TiO3 (Cmcm)

TiO3 was built from TiS3 (Cmcm) by replacing S by O.

Method
The geometry is from r2SCAN+D3(BJ) (VASP, 520 eV cutoff) under symmetry constraints. Single-point runs followed with the hybrid HSE06+D3(BJ) (VASP) and the hybrid B1WC (VASP). Values from rev-vdW-DF2 (VASP) follow a separate relaxation.

Computing times, on virtual CPUs of a shared Intel Xeon server
Method | k-points | One run
r2SCAN+D3(BJ) (VASP) | 9×6×6 | not given
r2SCAN+D3(BJ) (GPAW) | 9×6×6 | 4.5 min on 8 CPUs
rev-vdW-DF2 (VASP) | 9×6×6 | not given
r2SCAN+rVV10 (VASP) | 9×6×6 | not given
HSE06+D3(BJ) (VASP) | 10×8×8 | not given
B1WC (VASP) | 5×3×3 | not given
PBEsol+DMFT (w2dynamics) | 12×10×10 | not given
One run is the wall time to compute the 8-atom cell from scratch, at fixed geometry with those k-points, plus any analysis of its bands, orbitals and charges, which differs between methods. HSE06+D3(BJ) (VASP) takes its exact exchange from every second k-point along each axis. DMFT's k-points and times are for primitive cells, which can have fewer atoms, and one run covers its bands and all the iterations of its loop.

B1WC is a global hybrid on the Wu-Cohen GGA, made for ferroelectric oxides.

Structure
The crystal is orthorhombic (Cmcm). Its primitive cell in fractional coordinates:
a, b, c = 2.941, 3.923, 7.361 Å; α, β, γ = 74.55°, 90°, 90°
O 0.75 0.2721 0.4558
O 0.25 0.7279 0.5442
O 0.75 0.9073 0.8147
O 0.25 0.0927 0.1853
O 0.25 0.722 0.1853
O 0.75 0.278 0.8147
Ti 0.75 0.8251 0.3499
Ti 0.25 0.1749 0.6501

Ti has 8 O at 2.01 to 2.10 Å.

Properties
Property | Method and value
Band gap (eV) | r2SCAN+D3(BJ) gives 2.66, HSE06+D3(BJ) gives 3.99, rev-vdW-DF2 gives 2.23, B1WC gives 3.80
Formation energy (eV/atom) | r2SCAN+D3(BJ) gives −2.365, rev-vdW-DF2 gives −2.339
Volume per atom (Å³) | r2SCAN+D3(BJ) gives 10.23, rev-vdW-DF2 gives 10.42
Highest TO phonon at Γ (cm⁻¹) | rev-vdW-DF2 gives 950

In r2SCAN+D3(BJ) the gap is indirect; the valence edge is mainly O p; the conduction edge is mainly Ti d. The tight-binding model GFN1-xTB disagrees on the volume per atom, giving 9.21 Å³. Dynamical mean-field theory (PBEsol+DMFT in w2dynamics; U = 4.6 eV and J = 0.57 eV on Ti d; a static U of 8 eV on O p) describes the paramagnet at 600 K. Such results depend on U and J, and a gap is typically 0.6 eV off. The paramagnet is an insulator, whose states are 9% Ti d just below the gap and 89% just above. It has a gap of about 3.3 eV and no large unscreened d moment.

Stability
At 0 K, rev-vdW-DF2 finds it unstable against strain.